Eu6Pt13Ga4 (Im-3m)

The starting structure is that of Y6Pt13Al4 (Im-3m), with Y replaced by Eu, and Al replaced by Ga.

VASP relaxed the atoms and the lattice in PBE+U, with PBE PAW potentials (Ga_d, Eu, Pt), a 520 eV cutoff, Gaussian smearing of 0.1 eV, U = 6 eV on Eu f and 4×4×4 k-points along the computed cell's own vectors. The spins are collinear and spin–orbit coupling is left out, so no moment has an orbital part. An atom's moment is the part within a sphere round it, so the atoms' moments needn't add up to the cell's. In a test, a search of spin orders like the one below ended with antiparallel spins for three in four known antiferromagnets, and with parallel ones for seven in eight ferromagnets.

Computing times, on virtual CPUs of a shared server
Method | k-points | Work | Runs | Total CPU time
PBE+U (VASP) | 4×4×4 | 1 cell of 23 atoms, relaxed | 4 | 48 h
A total includes any relaxation, mostly from another method's geometry, and further runs for band edges, spin states, other properties or references, whose cells and meshes can differ.

The PBE+U formation energy is against the pure elements, each relaxed by the same method, and has no fitted corrections. In a test on known compounds, such values lay typically 0.05 eV per atom from measured enthalpies, and over 0.18 in one case of ten. It doesn't show whether the crystal is stable against other compounds.

The crystal is cubic, Im-3m (No. 229), with a = 9.748 Å. These and the sites are of the conventional cell, and the computed one has 23 atoms.

Element | Site | Position | Spin moment in PBE+U (μB)
Ga | 8c | 1/4, 1/4, 1/4 | 0.00
Eu | 12e | 0, 0, 0.2992 | 6.69
Pt | 24h | 0, 0.3220, 0.3220 | −0.02
Pt | 2a | 0, 0, 0 | −0.08

Property | Method and value
Net spin moment of the 23-atom cell | PBE+U gives 42.14 μB
Formation energy | PBE+U gives −0.818 eV/atom
Volume | PBE+U gives 20.14 Å³ per atom

In PBE+U the state given has parallel spins, and no gap or one of under 0.1 eV. Its spins started with sizes of 7 μB on Eu. The crystal was first relaxed from a start with parallel spins, and two other patterns of signs were then tried at that geometry. The first state is the one given. The nearest other had antiparallel spins that don't cancel, with a net moment of 28.09 μB for this cell, and lay 2 meV per atom of Eu above it. So small a difference leaves the true order open. The relaxation kept the symmetry of the atoms and their starting spins. Any distortions of under 0.02 Å were then averaged out.